Pb3Ge6C (R3m)

This crystal was derived from Sn3Ge6C (R3m; itself made from Ge by substitution) by replacing Sn by Pb.

How was it computed?
The geometry is from PBEsol (VASP, 520 eV cutoff) under symmetry constraints. Values from the machine-learned potential PET-OMAD-S follow a separate relaxation.

Computing times, on virtual CPUs of a shared AMD EPYC server
Method | k-points | One run
PBEsol (VASP) | 9×9×9 | 3.9 min on 8 CPUs
r2SCAN (VASP) | 9×9×9 | 5.5 min on 12 CPUs
PET-OMAD-S | n/a | under 1 s on 1 CPU
One run is the wall time to compute the 10-atom cell from scratch, at fixed geometry with those k-points, plus any analysis of its bands, orbitals and charges, which differs between methods.

An atom moved by 0.9 Å as the cell relaxed, so its bonds may not be those that it was built with. The cell's proportions changed by 78% as it relaxed. A machine-learned potential finds that this structure, once disturbed, distorts and gains at least 87 meV per atom. The formation energy's elemental references include diamond-cubic C. The density of states is a broadened average over interpolated bands, and can be 20% or more from the value at the Fermi level itself.

Where are the atoms?
The crystal is trigonal (R3m). Its primitive cell in POSCAR format:
Pb3Ge6C
1.0
3.2358 0 0
-1.6179 -2.8023 0
0 1.8682 -24.2582
C Ge Pb
1 6 3
Direct
0.0064 0.0127 0.0191
0.3476 0.6952 0.0428
0.3831 0.7662 0.1492
0.7938 0.5876 0.3814
0.1552 0.3104 0.4656
0.1933 0.3867 0.58
0.5528 0.1057 0.6585
0.751 0.5019 0.2529
0.5935 0.187 0.7805
0.9733 0.9467 0.92

What does the calculation predict?
Property | PBEsol | PET-OMAD-S
Formation energy (eV/atom) | 0.380 | 0.381
Volume per atom (Å³) | 22.00 | 21.90
Density of states at E_F (states/eV per atom) | 0.41 | n/a

It has no band gap in PBEsol, and the states at the Fermi level are mainly Ge p and Pb p.

What is known of its stability?
At 0 K, PET-OMAD-S finds a vibration that is very soft or unstable. In PBEsol it is unstable against its elements.